Relaxed structures: Sn3Pb

In Sn3Pb, every Pb atom was replaced by Si, Ge or In. Each began in the structure of Sn3Pb, and the atoms and the lattice relaxed within its symmetry.

Sn3Pb (I-42d), relaxed in rVV10 (VASP):
{"group": "I-42d", "cell": {"a": 8.688, "c": 6.56}, "sites": [["Pb", "4a", 0, 0, 0], ["Sn", "4b", 0, 0, 0.5], ["Sn", "8d", 0.2327, 0.25, 0.625]]}

Sn3Pb (I-42d), relaxed in GAM (VASP):
{"group": "I-42d", "cell": {"a": 8.607, "c": 6.952}, "sites": [["Pb", "4a", 0, 0, 0], ["Sn", "4b", 0, 0, 0.5], ["Sn", "8d", 0.2304, 0.75, 0.625]]}

Sn3Si (I-42d), unstable to distortion according to a learned potential, relaxed in r2SCAN (our DFT code):
{"group": "I-42d", "cell": {"a": 7.961, "c": 6.225}, "sites": [["Si", "4a", 0, 0, 0], ["Sn", "4b", 0, 0, 0.5], ["Sn", "8d", 0.2177, 0.75, 0.125]]}

Sn3Si (I-42d), unstable to distortion according to a learned potential, relaxed in rVV10 (VASP):
{"group": "I-42d", "cell": {"a": 8.158, "c": 6.371}, "sites": [["Si", "4b", 0, 0, 0.5], ["Sn", "4a", 0, 0, 0], ["Sn", "8d", 0.2131, 0.75, 0.625]]}

Sn3Si (I-42d), unstable to distortion according to a learned potential, relaxed in GAM (VASP):
{"group": "I-42d", "cell": {"a": 8.02, "c": 6.348}, "sites": [["Si", "4b", 0, 0, 0.5], ["Sn", "4a", 0, 0, 0], ["Sn", "8d", 0.2008, 0.75, 0.625]]}

Sn3Si (I-42d), unstable to distortion according to a learned potential, relaxed in HSE06 (our DFT code):
{"group": "I-42d", "cell": {"a": 7.969, "c": 6.153}, "sites": [["Si", "4a", 0, 0, 0], ["Sn", "4b", 0, 0, 0.5], ["Sn", "8d", 0.2164, 0.25, 0.125]]}

Sn3Ge (I-42d), relaxed in r2SCAN (our DFT code):
{"group": "I-42d", "cell": {"a": 8.032, "c": 6.297}, "sites": [["Ge", "4a", 0, 0, 0], ["Sn", "4b", 0, 0, 0.5], ["Sn", "8d", 0.2277, 0.25, 0.125]]}

Sn3Ge (I-42d), relaxed in PBEsol (our DFT code):
{"group": "I-42d", "cell": {"a": 7.984, "c": 6.223}, "sites": [["Ge", "4a", 0, 0, 0], ["Sn", "4b", 0, 0, 0.5], ["Sn", "8d", 0.2282, 0.25, 0.125]]}

Sn3Ge (I-42d), relaxed in rVV10 (VASP):
{"group": "I-42d", "cell": {"a": 8.253, "c": 6.443}, "sites": [["Ge", "4a", 0, 0, 0], ["Sn", "4b", 0, 0, 0.5], ["Sn", "8d", 0.2265, 0.25, 0.125]]}

Sn3Ge (I-42d), relaxed in GAM (VASP):
{"group": "I-42d", "cell": {"a": 8.175, "c": 6.575}, "sites": [["Ge", "4a", 0, 0, 0], ["Sn", "4b", 0, 0, 0.5], ["Sn", "8d", 0.2229, 0.25, 0.125]]}

Sn3Ge (I-42d), relaxed in HSE06 (our DFT code):
{"group": "I-42d", "cell": {"a": 8.033, "c": 6.233}, "sites": [["Ge", "4a", 0, 0, 0], ["Sn", "4b", 0, 0, 0.5], ["Sn", "8d", 0.2282, 0.75, 0.125]]}

InSn3 (I-42d), relaxed in PBEsol (our DFT code):
{"group": "I-42d", "cell": {"a": 8.235, "c": 6.277}, "sites": [["In", "4a", 0, 0, 0], ["Sn", "4b", 0, 0, 0.5], ["Sn", "8d", 0.2478, 0.25, 0.625]]}

InSn3 (I-42d), relaxed in rVV10 (VASP):
{"group": "I-42d", "cell": {"a": 8.522, "c": 6.482}, "sites": [["In", "4a", 0, 0, 0], ["Sn", "4b", 0, 0, 0.5], ["Sn", "8d", 0.2438, 0.75, 0.625]]}

InSn3 (I-42d), relaxed in GAM (VASP):
{"group": "I-42d", "cell": {"a": 8.439, "c": 6.719}, "sites": [["In", "4b", 0, 0, 0.5], ["Sn", "4a", 0, 0, 0], ["Sn", "8d", 0.2439, 0.75, 0.125]]}

InSn3 (I-42d), relaxed in HSE06 (our DFT code):
{"group": "I-42d", "cell": {"a": 8.257, "c": 6.413}, "sites": [["In", "4a", 0, 0, 0], ["Sn", "4b", 0, 0, 0.5], ["Sn", "8d", 0.2427, 0.25, 0.625]]}

Sn3Ge (I-42d), held on the lattice of Sn3Pb, relaxed in r2SCAN (our DFT code):
{"group": "I-42d", "cell": {"a": 8.456, "c": 6.482}, "sites": [["Ge", "4a", 0, 0, 0], ["Sn", "4b", 0, 0, 0.5], ["Sn", "8d", 0.2179, 0.25, 0.125]]}

Sn3Ge (I-42d), held on the lattice of Sn3Pb, relaxed in PBEsol (our DFT code):
{"group": "I-42d", "cell": {"a": 8.384, "c": 6.4}, "sites": [["Ge", "4a", 0, 0, 0], ["Sn", "4b", 0, 0, 0.5], ["Sn", "8d", 0.2198, 0.25, 0.125]]}

Sn3Ge (I-42d), held on the lattice of Sn3Pb, relaxed in rVV10 (VASP):
{"group": "I-42d", "cell": {"a": 8.691, "c": 6.556}, "sites": [["Ge", "4a", 0, 0, 0], ["Sn", "4b", 0, 0, 0.5], ["Sn", "8d", 0.2172, 0.25, 0.125]]}

Sn3Ge (I-42d), held on the lattice of Sn3Pb, relaxed in GAM (VASP):
{"group": "I-42d", "cell": {"a": 8.611, "c": 6.945}, "sites": [["Ge", "4a", 0, 0, 0], ["Sn", "4b", 0, 0, 0.5], ["Sn", "8d", 0.2079, 0.25, 0.125]]}

Sn3Ge (I-42d), held on the lattice of Sn3Pb, relaxed in HSE06 (our DFT code):
{"group": "I-42d", "cell": {"a": 8.412, "c": 6.47}, "sites": [["Ge", "4a", 0, 0, 0], ["Sn", "4b", 0, 0, 0.5], ["Sn", "8d", 0.2167, 0.25, 0.125]]}
